Relaxed structures: LiH2N

In LiH2N, every H atom was replaced by Na, K or Rb. Each began in the structure of LiH2N, and the atoms and the lattice relaxed within its symmetry.

LiH2N (P-421m), relaxed in r2SCAN+D3(BJ) (VASP) (doubtful: two programs disagree under rev-vdW-DF2):
{"group": "P-42_1m", "cell": {"a": 3.547, "c": 4.519}, "sites": [["H", "4e", 0.1556, 0.6556, 0.3763], ["Li", "2a", 0, 0, 0], ["N", "2c", 0, 0.5, 0.2292]]}

LiH2N (P-421m), relaxed in rev-vdW-DF2 (Quantum ESPRESSO) (doubtful: two programs disagree under rev-vdW-DF2):
{"group": "P-42_1m", "cell": {"a": 3.617, "c": 4.679}, "sites": [["H", "4e", 0.1545, 0.6545, 0.3691], ["Li", "2a", 0, 0, 0], ["N", "2c", 0, 0.5, 0.2242]]}

LiH2N (P-421m), relaxed in LDA (GPAW):
{"group": "P-42_1m", "cell": {"a": 3.566, "c": 4.246}, "sites": [["H", "4e", 0.1571, 0.6571, 0.405], ["Li", "2a", 0, 0, 0], ["N", "2c", 0, 0.5, 0.2463]]}

LiRb2N (P-4m2), unstable to distortion according to a learned potential, relaxed in rev-vdW-DF2 (Quantum ESPRESSO):
{"group": "P-4m2", "cell": {"a": 3.463, "c": 9.298}, "sites": [["Li", "1a", 0, 0, 0], ["N", "1b", 0.5, 0.5, 0], ["Rb", "2g", 0, 0.5, 0.2522]]}

LiRb2N (P-4m2), unstable to distortion according to a learned potential, relaxed in LDA (GPAW):
{"group": "P-4m2", "cell": {"a": 3.368, "c": 9.017}, "sites": [["Li", "1a", 0, 0, 0], ["N", "1b", 0.5, 0.5, 0], ["Rb", "2g", 0, 0.5, 0.2499]]}
